Relaxed structures: Y4Co3Zn

One point defect at a time was put into Y4Co3Zn: Zn-on-Co antisite (site 2 of 3); Y vacancy (next to 5 Co and 2 Zn). The perfect cell has 32 atoms. Its lattice was held, and the atoms relaxed.

Y4Co3Zn (Pmm2), spin-polarized, relaxed in r2SCAN:
{"group": "Pmm2", "cell": {"a": 3.958, "b": 3.963, "c": 11.068}, "sites": [["Co", "1a", 0, 0, 0.6929], ["Co", "1b", 0, 0.5, 0.2091], ["Co", "1c", 0.5, 0, 0.5941], ["Y", "1a", 0, 0, 0.9944], ["Y", "1b", 0, 0.5, 0.5061], ["Y", "1c", 0.5, 0, 0.2905], ["Y", "1d", 0.5, 0.5, 0.7777], ["Zn", "1d", 0.5, 0.5, 0.0749]]}

A neutral Zn-on-Co antisite (site 2 of 3) in Y4Co3Zn (Pmm2), 32-atom cell, spin-polarized, relaxed in r2SCAN (doubtful: the result may have an error that comes from the set-up or the analysis):
{"group": "Fmm2", "cell": {"a": 7.915, "b": 15.853, "c": 22.136}, "sites": [["Co", "4a", 0, 0, 0.5198], ["Co", "8c", 0, 0.1241, 0.7786], ["Co", "8c", 0, 0.1261, 0.2786], ["Co", "8c", 0, 0.2478, 0.0204], ["Co", "16e", 0.2495, 0.1248, 0.3283], ["Y", "4a", 0, 0, 0.3719], ["Y", "4a", 0, 0, 0.8716], ["Y", "8b", 0.25, 0.25, 0.2364], ["Y", "8c", 0, 0.1252, 0.6271], ["Y", "8c", 0, 0.1264, 0.13], ["Y", "8c", 0, 0.2481, 0.8718], ["Y", "8d", 0.2493, 0, 0.2358], ["Y", "16e", 0.2414, 0.128, 0.4795], ["Zn", "4a", 0, 0, 0.0167], ["Zn", "8b", 0.25, 0.25, 0.0878], ["Zn", "8d", 0.2484, 0, 0.5881]]}

A neutral Zn-on-Co antisite (site 2 of 3) in Y4Co3Zn (Pmm2), 32-atom cell, spin-polarized, relaxed in PBEsol (doubtful: it relaxed to a cell whose proportions differ from the given one's by over 8%):
{"group": "Fmm2", "cell": {"a": 7.946, "b": 15.843, "c": 20.505}, "sites": [["Co", "4a", 0, 0, 0.518], ["Co", "8c", 0, 0.1243, 0.7779], ["Co", "8c", 0, 0.1264, 0.2775], ["Co", "8c", 0, 0.2481, 0.0188], ["Co", "16e", 0.2487, 0.1249, 0.3304], ["Y", "4a", 0, 0, 0.3741], ["Y", "4a", 0, 0, 0.8724], ["Y", "8b", 0.25, 0.25, 0.2372], ["Y", "8c", 0, 0.1263, 0.6265], ["Y", "8c", 0, 0.1277, 0.1301], ["Y", "8c", 0, 0.2466, 0.8747], ["Y", "8d", 0.2498, 0, 0.2361], ["Y", "16e", 0.2366, 0.1285, 0.478], ["Zn", "4a", 0, 0, 0.0166], ["Zn", "8b", 0.25, 0.25, 0.0867], ["Zn", "8d", 0.2471, 0, 0.5876]]}

A neutral Y vacancy (next to 5 Co and 2 Zn) in Y4Co3Zn (Pmm2), 32-atom cell, spin-polarized, relaxed in r2SCAN:
{"group": "Fmm2", "cell": {"a": 7.915, "b": 15.853, "c": 22.136}, "sites": [["Co", "4a", 0, 0, 0.4444], ["Co", "4a", 0, 0, 0.9527], ["Co", "8b", 0.25, 0.25, 0.4106], ["Co", "8c", 0, 0.2497, 0.4593], ["Co", "8d", 0.2457, 0, 0.8999], ["Co", "16e", 0.2434, 0.127, 0.1457], ["Y", "4a", 0, 0, 0.1064], ["Y", "8b", 0.25, 0.25, 0.2466], ["Y", "8c", 0, 0.1285, 0.8623], ["Y", "8c", 0, 0.1303, 0.3611], ["Y", "8c", 0, 0.2465, 0.1037], ["Y", "8d", 0.2494, 0, 0.7536], ["Y", "16e", 0.2468, 0.1221, 0.4998], ["Zn", "8c", 0, 0.12, 0.705], ["Zn", "8c", 0, 0.1234, 0.2134]]}

A neutral Y vacancy (next to 5 Co and 2 Zn) in Y4Co3Zn (Pmm2), 32-atom cell, spin-polarized, relaxed in PBEsol (doubtful: it relaxed to a cell whose proportions differ from the given one's by over 8%):
{"group": "Fmm2", "cell": {"a": 7.946, "b": 15.843, "c": 20.505}, "sites": [["Co", "4a", 0, 0, 0.4429], ["Co", "4a", 0, 0, 0.9573], ["Co", "8b", 0.25, 0.25, 0.4118], ["Co", "8c", 0, 0.2491, 0.9604], ["Co", "8d", 0.2434, 0, 0.9005], ["Co", "16e", 0.2379, 0.1309, 0.1451], ["Y", "4a", 0, 0, 0.1064], ["Y", "8b", 0.25, 0.25, 0.2443], ["Y", "8c", 0, 0.1266, 0.8628], ["Y", "8c", 0, 0.1298, 0.3618], ["Y", "8c", 0, 0.2433, 0.1021], ["Y", "8d", 0.2473, 0, 0.7497], ["Y", "16e", 0.2394, 0.1192, 0.5042], ["Zn", "8c", 0, 0.1176, 0.6985], ["Zn", "8c", 0, 0.1239, 0.2145]]}
